Relaxed structures from a DFT study of Ru on Y's site in Y3Al5O12 (Ia-3d)

They can include metastable forms and reference structures, such as a clean host or a free molecule. Learned potentials proposed many of the starting structures, and made any amorphous part.

A periodic cell (Al20O48RuY11, charge +3, atomic moments summing to 1.9 μB), relaxed in r2SCAN:
80
Lattice="6.0052 6.0052 -6.0052 6.0052 6.0052 6.0052 6.0052 -6.0052 -6.0052" pbc="T T T"
O 11.916 0.53 -10.058
Al 10.547 -0.035 -9.005
Al 9.033 2.957 -9.004
O 13.211 2.152 -8.587
O 9.429 1.173 -8.408
Al 11.962 2.939 -7.47
O 8.437 3.335 -7.225
O 7.769 -0.394 -6.615
O 6.593 -4.241 -6.365
O 12.609 4.168 -6.389
O 11.396 1.728 -6.347
Al 8.984 -1.53 -6.007
Al 11.961 -0.031 -5.952
Y 8.976 1.473 -5.996
Al 9.029 4.471 -6.004
Y 15.016 4.495 -6.005
Al 12 5.972 -6.01
O 6.588 1.781 -5.639
O 10.215 -0.407 -5.417
O 7.807 5.609 -5.407
O 13.789 6.343 -5.413
O 8.394 -2.682 -4.772
O 14.422 2.603 -4.818
O 9.595 3.358 -4.763
Y 6.023 -2.958 -4.554
Al 5.995 3.018 -4.516
Y 12.012 2.992 -4.494
O 6.355 -0.632 -4.241
O 12.416 0.568 -4.243
O 11.592 5.373 -4.214
O 8.61 1.197 -3.608
O 15.434 4.774 -3.62
O 9.171 7.132 -3.539
O 4.813 2.377 -3.371
O 7.205 3.682 -3.367
O 13.253 8.377 -3.384
Y 4.505 -0.016 -2.999
Al 7.483 -0.026 -3.018
Y 10.505 -0.007 -2.996
Al 3.018 2.983 -3.017
Al 8.957 2.956 -3.031
Al 10.473 6.002 -3.02
Y 13.513 5.982 -3.008
Ru 7.499 6.145 -2.81
O 4.848 -2.446 -2.663
O 10.757 2.44 -2.636
O 13.237 3.582 -2.644
O 8.607 -1.258 -2.425
O 2.641 1.2 -2.401
O 9.122 4.942 -2.42
O 6.374 0.588 -1.787
O 5.823 5.463 -1.838
O 11.595 6.596 -1.809
Y 6.023 2.913 -1.494
Al 12.009 2.983 -1.514
Y 12.047 8.993 -1.514
O 9.614 8.638 -1.261
O 8.416 2.632 -1.222
O 3.638 3.382 -1.226
O 7.801 6.396 -0.809
O 4.217 -0.394 -0.624
O 10.261 0.35 -0.561
O 11.36 4.207 -0.408
Al 0.058 -0.049 -0.052
Y 2.983 1.471 -0.068
Al 9.01 1.469 -0.011
Al 11.99 5.998 -0.022
Al 9.058 7.524 -0.038
Y 8.998 4.439 0.073
O 6.617 4.216 0.345
O 5.372 1.755 0.396
O 11.415 10.233 0.358
O 10.175 6.333 0.58
O 9.661 2.57 1.217
Al 6.029 2.978 1.491
O 8.665 4.748 2.386
O 4.796 3.559 2.614
Al 3.049 3.027 2.987
Al 7.536 5.974 2.989
O 6.393 5.378 4.192

A periodic cell (Al20O48RuY11, charge +3), relaxed in r2SCAN:
80
Lattice="6.0052 6.0052 -6.0052 6.0052 6.0052 6.0052 6.0052 -6.0052 -6.0052" pbc="T T T"
O 11.84 0.483 -10.135
Al 10.524 -0.017 -9.021
Al 9.03 2.974 -8.993
O 13.194 2.135 -8.634
O 9.415 1.187 -8.398
Al 11.991 2.915 -7.495
O 8.42 3.37 -7.198
O 7.77 -0.389 -6.608
O 6.61 -4.253 -6.358
O 11.41 1.728 -6.351
O 12.599 4.169 -6.401
Al 8.994 -1.519 -6.002
Y 8.989 1.476 -6.005
Y 14.997 4.484 -6.014
Al 11.994 5.966 -6.005
Al 9.028 4.469 -5.948
O 6.592 1.791 -5.62
O 10.235 -0.398 -5.435
O 13.78 6.35 -5.415
O 7.824 5.612 -5.182
O 8.403 -2.672 -4.775
O 14.425 2.59 -4.821
O 9.613 3.327 -4.76
Y 6.026 -2.967 -4.529
Al 5.987 3.042 -4.52
Y 12.03 2.978 -4.506
O 6.361 -0.635 -4.237
O 12.419 0.56 -4.235
O 11.61 5.371 -4.219
O 8.601 1.21 -3.59
O 15.42 4.774 -3.62
O 9.186 7.116 -3.514
O 4.834 2.389 -3.364
O 7.192 3.796 -3.372
O 13.248 8.389 -3.373
Y 4.507 -0.022 -3.006
Al 7.48 -0.024 -3.008
Y 10.51 -0.017 -3.001
Al 3.023 2.985 -3.024
Al 9 2.961 -3.018
Ru 7.506 5.989 -2.995
Al 10.497 5.997 -3.02
Y 13.513 5.984 -3.005
O 4.837 -2.436 -2.647
O 10.78 2.412 -2.631
O 13.247 3.578 -2.64
O 9.172 4.879 -2.539
O 8.601 -1.256 -2.422
O 2.652 1.209 -2.395
O 5.84 5.507 -1.895
O 6.363 0.591 -1.777
O 11.602 6.595 -1.799
Y 6.024 2.917 -1.481
Al 12.024 2.975 -1.51
Y 12.031 8.993 -1.508
O 9.612 8.64 -1.256
O 8.409 2.64 -1.235
O 3.651 3.393 -1.225
O 7.827 6.349 -0.832
O 4.175 -0.379 -0.597
O 10.238 0.356 -0.58
O 11.363 4.203 -0.413
Y 2.986 1.503 -0.059
Al 9.029 7.499 -0.068
Al 8.995 1.476 -0.014
Al 6.004 5.99 0.025
Al 11.989 6.001 -0.011
Al 12.016 11.981 -0.022
Y 8.99 4.457 0.064
O 6.606 4.213 0.342
O 11.408 10.237 0.343
O 5.362 1.759 0.41
O 10.179 6.341 0.589
O 9.654 2.567 1.22
Al 6.022 2.989 1.502
O 8.656 4.752 2.388
O 4.782 3.561 2.623
Al 3.01 3.004 3.004
Al 7.538 5.984 3.002
O 6.418 5.401 4.235

A periodic cell (Al20O48RuY11, charge +2, atomic moments summing to 1 μB), relaxed in r2SCAN:
80
Lattice="6.0052 6.0052 -6.0052 6.0052 6.0052 6.0052 6.0052 -6.0052 -6.0052" pbc="T T T"
O 11.841 0.587 -10.099
Al 10.543 -0.004 -9.013
Al 9.039 2.994 -9.006
O 13.243 2.195 -8.611
O 9.418 1.207 -8.408
Al 12.004 2.948 -7.497
O 8.431 3.384 -7.216
O 7.778 -0.362 -6.62
O 6.609 -4.219 -6.375
O 11.398 1.758 -6.365
O 12.614 4.196 -6.402
Al 8.993 -1.5 -6.016
Al 11.994 -0.001 -6.005
Y 8.996 1.505 -6.011
Al 9.02 4.504 -5.973
Y 15.016 4.513 -6.013
O 6.596 1.808 -5.638
O 10.231 -0.38 -5.435
O 13.791 6.372 -5.418
O 7.796 5.637 -5.304
O 8.399 -2.64 -4.785
O 14.423 2.622 -4.823
O 9.617 3.371 -4.772
Y 6.031 -2.959 -4.537
Y 12.02 3.012 -4.513
Al 6.012 3.052 -4.517
O 12.417 0.586 -4.251
O 6.363 -0.602 -4.246
O 11.614 5.398 -4.222
O 8.623 1.227 -3.608
O 15.421 4.799 -3.625
O 9.227 7.153 -3.58
O 4.824 2.409 -3.381
O 7.228 3.721 -3.38
O 13.255 8.411 -3.38
Y 4.513 0.01 -3.008
Al 7.492 0 -3.021
Y 10.514 0.007 -3.011
Al 3.026 3.006 -3.024
Al 8.982 2.997 -3.028
Al 10.485 6.019 -3.023
Y 13.519 6.01 -3.015
Ru 7.509 6.106 -2.91
O 4.849 -2.418 -2.654
O 13.246 3.604 -2.651
O 10.778 2.444 -2.641
O 8.617 -1.233 -2.43
O 2.646 1.225 -2.407
O 9.186 4.933 -2.432
O 5.793 5.44 -1.872
O 6.377 0.612 -1.793
O 11.614 6.621 -1.812
Y 6.031 2.977 -1.507
Al 12.023 3.005 -1.518
Y 12.039 9.021 -1.512
O 9.631 8.662 -1.258
O 8.418 2.65 -1.231
O 3.636 3.403 -1.23
O 7.781 6.411 -0.821
O 4.2 -0.362 -0.611
O 10.254 0.377 -0.571
O 11.378 4.227 -0.411
Al 9.032 7.535 -0.062
Al 0.039 -0.007 -0.011
Al 5.997 -0.006 -0.013
Y 2.99 1.51 -0.04
Al 9.01 1.499 -0.012
Y 8.995 4.486 0.029
Al 11.993 6.021 -0.024
O 6.625 4.237 0.347
O 5.385 1.785 0.385
O 11.416 10.258 0.356
O 10.178 6.367 0.572
O 9.654 2.607 1.21
Al 6.033 3.005 1.489
O 8.666 4.778 2.386
O 4.796 3.584 2.61
Al 3.033 3.015 2.987
Al 7.535 6.002 2.988
O 6.404 5.417 4.212

A periodic cell (Al20O48RuY11, charge +1), relaxed in r2SCAN:
80
Lattice="6.0052 6.0052 -6.0052 6.0052 6.0052 6.0052 6.0052 -6.0052 -6.0052" pbc="T T T"
Al 11.998 0.008 -11.994
O 11.783 0.622 -10.152
Al 10.56 0.006 -9.024
O 13.229 2.511 -8.631
O 9.412 1.203 -8.402
Al 11.999 3.018 -7.504
O 8.404 3.375 -7.196
O 7.785 -0.362 -6.611
O 6.633 -4.226 -6.361
O 11.422 1.77 -6.396
O 12.582 4.229 -6.351
Al 9.012 -1.497 -6.022
Y 9.018 1.491 -6.02
Al 9.019 4.48 -5.96
Y 14.993 4.506 -6.011
Al 11.987 6.003 -5.981
O 6.602 1.807 -5.632
O 10.256 -0.372 -5.472
O 13.784 6.379 -5.394
O 7.759 5.561 -5.242
O 8.426 -2.626 -4.795
O 14.422 2.628 -4.814
O 9.641 3.349 -4.771
Y 6.03 -2.991 -4.475
Al 5.991 3.04 -4.525
Y 12.032 2.995 -4.507
O 6.371 -0.591 -4.218
O 12.397 0.598 -4.23
O 11.606 5.408 -4.194
O 8.623 1.237 -3.604
O 15.411 4.806 -3.616
O 9.177 7.08 -3.628
O 4.83 2.415 -3.365
O 7.255 3.724 -3.416
O 13.231 8.408 -3.361
Ru 7.524 5.782 -3.136
Al 3.01 -2.997 -2.996
Al 8.958 -2.978 -2.988
Y 4.497 -0.003 -3.008
Al 7.496 0.011 -2.994
Y 10.517 0.006 -3.003
Al 3.022 3.012 -3.016
Al 9.039 2.989 -2.999
Al 10.458 6.006 -2.995
Y 13.51 6.006 -3.002
O 4.773 -2.379 -2.625
O 10.805 2.409 -2.619
O 13.241 3.607 -2.639
O 8.662 -1.172 -2.39
O 2.646 1.229 -2.405
O 9.271 4.819 -2.401
O 5.804 5.325 -1.935
O 6.356 0.601 -1.773
O 11.603 6.618 -1.794
Y 6.024 2.97 -1.487
Al 12.033 3.005 -1.491
Y 12.001 9.004 -1.506
O 8.397 2.627 -1.229
O 3.629 3.379 -1.225
O 9.613 8.645 -1.244
O 7.78 6.372 -0.711
O 4.168 -0.353 -0.577
O 10.235 0.386 -0.56
O 11.398 4.221 -0.382
Al 8.995 7.505 -0.055
Y 2.974 1.512 -0.008
Al 8.996 1.506 0.01
Y 8.99 4.506 0.005
Al 6.045 6.014 -0.025
Al 11.996 6.013 0
O 5.375 1.788 0.391
O 6.61 4.216 0.36
O 11.388 10.249 0.361
O 10.195 6.373 0.592
O 9.62 2.627 1.221
Al 6.008 3.005 1.507
O 8.632 4.79 2.393
O 4.766 3.568 2.629
Al 7.52 6.015 3.003
O 6.397 5.423 4.239

A periodic cell (Al20O48RuY11, charge +1), relaxed in r2SCAN:
80
Lattice="6.0052 6.0052 -6.0052 6.0052 6.0052 6.0052 6.0052 -6.0052 -6.0052" pbc="T T T"
O 11.749 0.644 -10.168
Al 10.538 0.025 -9.028
O 13.218 2.427 -8.645
O 9.392 1.226 -8.41
Al 11.994 3.007 -7.515
O 8.39 3.399 -7.207
O 7.763 -0.339 -6.622
O 6.608 -4.205 -6.377
O 11.395 1.785 -6.394
O 12.576 4.235 -6.376
Al 8.988 -1.474 -6.026
Al 12.03 0.028 -6.037
Y 8.994 1.513 -6.025
Al 8.996 4.507 -5.969
Y 14.983 4.529 -6.027
O 6.588 1.835 -5.642
O 10.231 -0.351 -5.467
O 13.765 6.396 -5.409
O 7.737 5.602 -5.258
O 8.396 -2.611 -4.805
O 14.409 2.658 -4.818
O 9.614 3.378 -4.776
Y 6.011 -2.972 -4.501
Y 12.013 3.011 -4.516
Al 5.98 3.072 -4.533
O 6.351 -0.573 -4.23
O 12.372 0.619 -4.229
O 11.594 5.417 -4.21
O 9.189 7.108 -3.66
O 8.602 1.26 -3.607
O 15.392 4.828 -3.625
O 4.82 2.442 -3.373
O 7.238 3.773 -3.425
O 13.218 8.427 -3.375
Ru 7.495 5.857 -3.147
Al 8.948 -2.979 -3.005
Y 4.481 0.018 -3.02
Al 7.476 0.03 -3.008
Y 10.494 0.02 -3.015
Al 9.014 3.022 -3.006
Al 15.017 3.035 -3.024
Al 10.447 6.023 -3.009
Y 13.492 6.026 -3.012
O 4.779 -2.371 -2.64
O 10.781 2.441 -2.632
O 13.225 3.627 -2.649
O 8.623 -1.174 -2.411
O 2.633 1.249 -2.415
O 9.248 4.861 -2.399
O 5.775 5.367 -1.925
O 6.338 0.62 -1.786
O 11.591 6.641 -1.807
Y 6.005 3.001 -1.493
Al 12.013 3.027 -1.507
Y 11.985 9.024 -1.524
O 9.591 8.659 -1.254
O 8.374 2.658 -1.236
O 3.61 3.406 -1.231
O 7.761 6.396 -0.687
O 4.153 -0.336 -0.589
O 10.212 0.406 -0.584
O 11.379 4.242 -0.394
Al 8.98 7.527 -0.051
Al 5.966 0.015 0.006
Al 11.977 0.029 -0.002
Y 2.961 1.537 -0.028
Al 8.976 1.527 -0.005
Y 8.97 4.535 -0.001
Al 11.978 6.034 -0.01
O 11.371 10.269 0.343
O 5.362 1.806 0.377
O 6.588 4.236 0.354
O 10.185 6.398 0.587
O 9.604 2.644 1.208
Al 5.991 3.021 1.496
O 8.623 4.81 2.389
O 4.746 3.582 2.615
Al 9.002 3.027 3
Al 7.503 6.034 2.994
O 6.378 5.441 4.228

A periodic cell (Al20O48RuY11, atomic moments summing to 1 μB), relaxed in r2SCAN:
80
Lattice="6.0052 6.0052 -6.0052 6.0052 6.0052 6.0052 6.0052 -6.0052 -6.0052" pbc="T T T"
O 11.796 0.58 -10.191
Al 10.591 0.01 -8.999
O 13.22 2.602 -8.648
O 9.425 1.231 -8.437
Al 12 3.054 -7.511
O 8.412 3.38 -7.238
O 7.793 -0.336 -6.642
O 6.629 -4.207 -6.383
O 11.405 1.817 -6.397
O 12.591 4.26 -6.355
Al 9.015 -1.466 -6.033
Y 9.023 1.51 -6.039
Al 9.051 4.49 -6.03
Y 15.007 4.534 -6.029
O 6.603 1.812 -5.665
O 10.232 -0.343 -5.419
O 7.795 5.578 -5.386
O 13.793 6.41 -5.419
O 8.414 -2.593 -4.819
O 14.424 2.676 -4.807
O 9.637 3.374 -4.806
Y 6.038 -2.982 -4.489
Al 5.977 3.025 -4.549
Y 12.026 3.014 -4.514
O 6.382 -0.573 -4.238
O 12.373 0.639 -4.223
O 11.618 5.45 -4.224
O 9.234 7.192 -3.652
O 8.63 1.251 -3.628
O 15.416 4.83 -3.623
O 4.806 2.427 -3.383
O 7.22 3.664 -3.449
O 13.233 8.417 -3.382
Ru 7.594 5.754 -3.333
Al 8.961 -2.971 -3.003
Y 4.503 0.025 -3.027
Al 7.505 0.028 -3.013
Y 10.518 0.033 -3.029
Al 9.02 3.01 -3.028
Al 15.027 3.038 -3.021
Y 13.526 6.036 -3.021
Al 10.46 6.053 -3.029
O 4.771 -2.354 -2.638
O 10.797 2.437 -2.635
O 13.234 3.636 -2.649
O 9.296 4.83 -2.474
O 8.677 -1.146 -2.403
O 2.636 1.245 -2.421
O 6.369 0.627 -1.801
O 5.667 5.356 -1.781
O 11.608 6.636 -1.816
Al 12.025 3.028 -1.505
Y 6.01 3.064 -1.51
Y 12.002 9.019 -1.53
O 8.4 2.668 -1.244
O 3.602 3.389 -1.23
O 9.613 8.665 -1.238
O 4.199 -0.334 -0.619
O 10.236 0.41 -0.582
O 7.793 6.396 -0.566
O 11.401 4.246 -0.395
Al 5.994 0.037 -0.009
Al 12.001 0.019 -0.018
Y 2.989 1.535 -0.016
Al 9.004 1.541 -0.014
Y 8.979 4.559 -0.018
Al 6.038 6.035 -0.044
Al 11.999 6.027 -0.021
Al 9 7.535 -0.026
O 11.392 10.25 0.333
O 5.384 1.819 0.355
O 6.62 4.23 0.38
O 10.226 6.41 0.592
O 9.626 2.656 1.199
Al 6.006 3.016 1.494
O 8.636 4.814 2.379
O 4.768 3.586 2.617
Al 9.022 3.024 2.98
Al 7.513 6.034 2.979
O 6.386 5.429 4.208

A periodic cell (Al20O48RuY11, atomic moments summing to 1 μB), relaxed in r2SCAN:
80
Lattice="6.0052 6.0052 -6.0052 6.0052 6.0052 6.0052 6.0052 -6.0052 -6.0052" pbc="T T T"
O 11.779 0.664 -10.118
Al 10.602 -0.022 -8.988
Al 9.044 2.987 -8.982
Al 15.019 3.015 -8.981
O 13.275 2.544 -8.605
O 9.433 1.183 -8.384
Al 12.03 3.009 -7.483
O 8.429 3.358 -7.176
O 7.817 -0.393 -6.603
O 11.439 1.761 -6.38
O 6.667 -4.241 -6.346
O 12.618 4.212 -6.328
Al 9.047 -1.519 -6.013
Al 6.016 -0.024 -6.003
Y 9.035 1.473 -6.001
Y 15.046 4.488 -5.982
Al 12.021 5.988 -5.977
Al 9.026 4.474 -5.933
Al 6.048 5.988 -5.928
O 6.612 1.753 -5.649
O 10.283 -0.394 -5.448
O 13.821 6.358 -5.376
O 7.798 5.573 -5.232
O 8.459 -2.635 -4.779
O 14.434 2.607 -4.801
O 9.667 3.331 -4.759
Y 6.063 -3.021 -4.464
Al 6.025 2.955 -4.494
Y 12.044 2.973 -4.488
O 6.392 -0.607 -4.204
O 12.428 0.57 -4.226
O 11.643 5.386 -4.188
O 8.707 1.153 -3.616
O 15.436 4.785 -3.598
O 9.296 7.147 -3.602
O 4.804 2.362 -3.365
O 7.27 3.433 -3.374
O 13.26 8.386 -3.349
Y 4.511 -0.018 -2.986
Al 7.539 -0.02 -2.988
Y 10.56 -0.024 -2.984
Al 3.04 2.981 -2.996
Al 9.017 2.95 -2.997
Ru 7.624 5.969 -3.008
Al 10.497 5.984 -2.988
Y 13.545 5.985 -2.983
O 4.803 -2.4 -2.606
O 10.825 2.389 -2.606
O 13.26 3.582 -2.627
O 8.706 -1.193 -2.358
O 2.653 1.201 -2.386
O 9.305 4.812 -2.381
O 6.393 0.566 -1.771
O 5.759 5.291 -1.85
O 11.64 6.585 -1.786
Y 6.059 2.979 -1.508
Al 12.055 2.977 -1.476
Y 12.04 8.995 -1.486
O 8.455 2.592 -1.196
O 3.638 3.342 -1.208
O 9.663 8.635 -1.217
O 7.8 6.387 -0.734
O 4.203 -0.381 -0.563
O 10.282 0.356 -0.517
O 11.427 4.197 -0.366
Y 3.006 1.481 0.021
Al 9.045 1.482 0.041
Y 9.011 4.482 0.005
Al 6.053 5.983 -0.047
Al 9.022 7.493 -0.041
O 5.42 1.766 0.396
O 6.666 4.198 0.371
O 11.442 10.21 0.408
O 10.209 6.344 0.595
O 9.646 2.621 1.242
Al 6.05 2.986 1.506
O 8.659 4.766 2.416
O 4.818 3.567 2.635
Al 7.54 5.985 3.019
O 6.425 5.396 4.262

A periodic cell (Al20O48RuY11, charge +2, atomic moments summing to 1 μB), relaxed in r2SCAN:
80
Lattice="6.0052 6.0052 -6.0052 6.0052 6.0052 6.0052 6.0052 -6.0052 -6.0052" pbc="T T T"
O 11.864 0.561 -10.077
Al 10.547 -0.03 -9.008
Al 9.034 2.962 -9.003
O 13.238 2.171 -8.581
O 9.414 1.175 -8.409
Al 11.992 2.927 -7.48
O 8.431 3.345 -7.221
O 7.773 -0.391 -6.613
O 6.595 -4.242 -6.37
O 12.609 4.172 -6.391
O 11.385 1.736 -6.35
Al 8.985 -1.53 -6.008
Al 11.981 -0.026 -5.987
Y 8.987 1.478 -6
Al 9.018 4.475 -5.99
Y 15.015 4.486 -6.004
Al 6.052 5.965 -6.026
Al 12.001 5.973 -6.013
O 6.59 1.781 -5.635
O 10.221 -0.408 -5.425
O 7.794 5.609 -5.38
O 13.79 6.346 -5.413
O 8.39 -2.67 -4.775
O 14.419 2.599 -4.815
O 9.604 3.355 -4.767
Y 6.028 -2.986 -4.528
Al 6.005 3.025 -4.512
Y 12.011 2.991 -4.504
O 6.359 -0.628 -4.239
O 12.409 0.564 -4.244
O 11.605 5.374 -4.214
O 8.621 1.198 -3.605
O 15.423 4.774 -3.619
O 9.213 7.129 -3.572
O 4.813 2.38 -3.376
O 7.22 3.679 -3.372
O 13.248 8.38 -3.378
Y 4.509 -0.016 -3
Al 7.49 -0.026 -3.016
Y 10.507 -0.02 -3.005
Al 3.018 2.979 -3.016
Al 8.967 2.978 -3.025
Al 10.475 5.998 -3.017
Y 13.515 5.982 -3.008
Al 9.036 8.997 -3.011
Ru 7.503 6.107 -2.856
O 4.844 -2.447 -2.648
O 10.765 2.431 -2.636
O 13.237 3.58 -2.644
O 8.614 -1.26 -2.425
O 2.638 1.197 -2.4
O 9.166 4.925 -2.41
O 5.793 5.431 -1.851
O 6.378 0.589 -1.788
O 11.609 6.593 -1.808
Y 6.023 2.948 -1.503
Al 12.012 2.983 -1.512
Y 12.034 8.993 -1.508
O 9.63 8.639 -1.251
O 8.414 2.626 -1.224
O 3.63 3.377 -1.225
O 7.778 6.403 -0.796
O 4.211 -0.393 -0.615
O 10.253 0.352 -0.565
O 11.37 4.204 -0.403
Al 9.028 7.514 -0.054
Y 2.984 1.475 -0.035
Al 9.007 1.474 -0.009
Y 8.99 4.458 0.043
Al 11.988 5.997 -0.018
O 5.38 1.757 0.391
O 6.619 4.213 0.355
O 11.409 10.23 0.359
O 10.173 6.344 0.576
O 9.651 2.578 1.216
Al 6.027 2.978 1.493
O 8.66 4.751 2.391
O 4.789 3.555 2.613
Al 7.527 5.975 2.992
O 6.387 5.383 4.202

A periodic cell (Al40O96RuY23, charge -1, atomic moments summing to 3.9 μB), relaxed in r2SCAN:
160
Lattice="0 0 -12.0104 0 12.0104 0 12.0104 0 0" pbc="T T T"
Y 2.974 1.478 -11.955
Al 9.011 1.497 -12.008
Y 9.017 4.499 -12.001
Al 0.002 5.994 -12.007
Y 9.014 10.509 -12.006
Al 0.006 11.999 -12.001
Al 6.002 12.009 -12.007
O 0.599 7.783 -11.659
O 5.409 1.786 -11.639
O 6.611 4.214 -11.64
O 11.388 10.209 -11.65
O 1.776 11.612 -11.483
O 7.794 0.365 -11.407
O 4.222 5.631 -11.415
O 10.221 6.374 -11.406
O 9.604 2.632 -10.793
O 2.395 3.381 -10.789
O 8.401 8.636 -10.798
O 3.624 9.368 -10.809
Y 0.029 2.948 -10.486
Al 6.002 3.001 -10.504
Y 5.999 9.012 -10.51
Al 12.005 8.996 -10.521
O 11.608 0.615 -10.251
O 0.373 5.407 -10.221
O 6.379 6.606 -10.226
O 5.634 11.407 -10.221
O 3.406 1.245 -9.623
O 8.64 4.79 -9.611
O 2.65 7.207 -9.627
O 9.379 10.797 -9.612
O 7.219 2.4 -9.373
O 4.794 3.62 -9.374
O 10.789 8.403 -9.381
O 1.226 9.535 -9.406
Ru 1.501 0.002 -9.006
Al 4.478 0 -9.008
Y 7.506 0 -9.008
Al 10.535 0 -9.008
Al 2.997 2.994 -8.997
Al 9.012 2.999 -9.006
Al 1.51 6.005 -9.008
Y 4.507 6.006 -9.007
Al 7.51 6.005 -9.008
Y 10.518 6.006 -9.007
Al 2.996 9.017 -9.02
Al 9.011 9.011 -9.009
O 1.227 2.475 -8.61
O 10.789 3.608 -8.634
O 4.794 8.392 -8.641
O 7.219 9.611 -8.643
O 9.379 1.213 -8.404
O 2.65 4.803 -8.389
O 8.64 7.22 -8.404
O 3.404 10.767 -8.393
O 5.634 0.604 -7.795
O 6.379 5.405 -7.789
O 0.374 6.604 -7.795
O 11.607 11.395 -7.763
Y 5.999 2.998 -7.506
Al 12.006 3.014 -7.494
Al 6.002 9.01 -7.511
Y 0.029 9.063 -7.53
O 3.625 2.643 -7.207
O 8.401 3.375 -7.218
O 2.395 8.63 -7.226
O 9.604 9.379 -7.222
O 10.222 5.637 -6.609
O 4.222 6.381 -6.6
O 7.794 11.646 -6.608
O 1.776 0.398 -6.533
O 11.388 1.801 -6.365
O 0.599 4.228 -6.357
O 6.61 7.797 -6.375
O 5.408 10.225 -6.376
Y 2.974 10.533 -6.06
Al 0.005 0.011 -6.014
Al 6.001 0.002 -6.009
Al 3.007 1.514 -5.994
Y 9.014 1.502 -6.009
Y 3 4.511 -6.006
Al 9.006 4.507 -6.004
Al 0.002 6.016 -6.009
Al 6.008 6.01 -6.004
Al 3.004 7.516 -6.003
Y 9.016 7.513 -6.014
Al 9.01 10.514 -6.007
O 11.406 7.8 -5.652
O 6.612 1.79 -5.633
O 5.406 4.223 -5.63
O 0.607 10.229 -5.627
O 4.224 0.374 -5.4
O 7.794 5.641 -5.399
O 1.791 6.381 -5.396
O 10.219 11.644 -5.388
O 2.404 2.651 -4.78
O 9.606 3.377 -4.785
O 3.607 8.655 -4.797
O 8.402 9.378 -4.794
Y 0.002 3.002 -4.497
Al 6.007 3.004 -4.501
Y 5.996 9.017 -4.509
Al 12.009 9.006 -4.513
O 0.353 0.619 -4.205
O 11.639 5.409 -4.218
O 5.637 6.613 -4.215
O 6.373 11.407 -4.218
O 8.634 1.219 -3.603
O 3.374 4.79 -3.599
O 9.375 7.219 -3.611
O 2.629 10.798 -3.601
O 4.791 2.399 -3.371
O 7.219 3.609 -3.366
O 1.211 8.398 -3.379
O 10.791 9.603 -3.377
Al 1.493 0 -3.003
Y 4.495 0.001 -3.002
Al 7.503 0 -3.003
Y 10.506 0.001 -3.002
Al 3 2.999 -2.992
Al 9.005 3.004 -2.998
Y 1.501 6.005 -3.003
Al 4.506 6.005 -3.002
Y 7.506 6.005 -3.003
Al 10.507 6.006 -3.003
Al 3 9.012 -3.014
Al 9.005 9.007 -3.007
O 10.791 2.408 -2.627
O 1.211 3.612 -2.627
O 7.219 8.401 -2.639
O 4.791 9.612 -2.634
O 2.629 1.213 -2.403
O 9.375 4.793 -2.396
O 3.374 7.221 -2.407
O 8.634 10.792 -2.401
O 6.373 0.604 -1.787
O 5.638 5.397 -1.789
O 11.639 6.601 -1.787
O 0.353 11.392 -1.8
Al -0.001 3.005 -1.492
Y 5.996 2.994 -1.495
Y 0.003 9.008 -1.508
Al 6.007 9.007 -1.504
O 8.402 2.633 -1.211
O 3.607 3.356 -1.208
O 9.607 8.633 -1.22
O 2.404 9.36 -1.225
O 10.219 0.367 -0.616
O 1.791 5.629 -0.61
O 7.794 6.369 -0.607
O 4.224 11.637 -0.605
O 0.607 1.782 -0.378
O 11.406 4.211 -0.353
O 5.406 7.788 -0.374
O 6.612 10.22 -0.372
Al 3.004 4.495 -0.002
Al 6.008 6.001 -0.001
Y 3 7.5 0.001
Al 9.005 7.504 -0.001
Al 3.007 10.497 -0.012
